Relaxed structures: GeZrO4

Films of GeZrO4 with (010) faces were cut to different thicknesses. Each has the bulk's composition, and bare surfaces. Indices refer to the conventional cell of the ordered crystal (P21/m). The in-plane lattice was held at the bulk's, and all atoms relaxed.

The (010) surface of GeZrO4 (P21/m), 3.7 Å film, relaxed in PBE (GPAW):
12
Lattice="7.042 -0.0004 0 -1.1991 5.4987 0 0 0 14.8575" pbc="T T F"
O 5.308 0.303 6.207
O 1.769 0.471 6.192
O 2.295 3.528 6.582
O 5.452 3.336 6.774
Zr 0.403 4.148 7.026
Ge 3.878 4.193 7.077
Ge 1.964 1.305 7.781
Zr 5.44 1.351 7.832
O 0.391 2.163 8.084
O 3.548 1.97 8.275
O 4.074 5.027 8.666
O 0.535 5.195 8.651

The (010) surface of GeZrO4 (P21/m), 5.6 Å film, relaxed in PBE (GPAW):
18
Lattice="7.042 -0.0004 0 -1.1991 5.4987 0 0 0 16.7149" pbc="T T F"
O 5.511 3.515 6.057
O 2.327 3.678 6.085
O 5.565 0.533 6.462
Ge 3.942 4.278 6.549
Zr 0.344 4.089 6.692
O 2.052 0.503 6.801
Zr 5.605 1.191 8.357
Ge 2.181 1.374 8.357
O 3.821 2.075 8.357
O 0.669 2.459 8.357
O -0.587 4.573 8.357
O 3.668 4.664 8.357
O 2.052 0.503 9.914
Zr 0.344 4.089 10.023
Ge 3.942 4.278 10.166
O 5.565 0.533 10.252
O 2.327 3.678 10.629
O 5.511 3.515 10.658

The (010) surface of GeZrO4 (P21/m), 7.4 Å film, relaxed in PBE (GPAW):
24
Lattice="7.042 -0.0004 0 -1.1991 5.4987 0 0 0 18.5724" pbc="T T F"
O 2.209 3.311 6.19
O 4.342 5.259 6.317
O 1.809 0.171 6.434
O 5.47 2.864 6.624
Zr 0.374 3.764 6.772
Ge 3.802 3.606 6.949
Zr 5.511 1.022 7.805
O 3.57 1.8 7.877
O 0.416 1.917 7.995
Ge 1.947 0.932 8.103
O 3.678 4.528 8.559
O 0.281 4.635 8.641
O 5.562 0.864 9.932
O 2.165 0.97 10.014
Ge 3.895 4.566 10.47
O 5.427 3.582 10.577
O 2.273 3.698 10.695
Zr 0.332 4.476 10.767
Ge 2.041 1.892 11.623
Zr 5.469 1.735 11.801
O 0.373 2.635 11.948
O 4.034 5.327 12.138
O 1.501 0.239 12.255
O 3.634 2.187 12.382
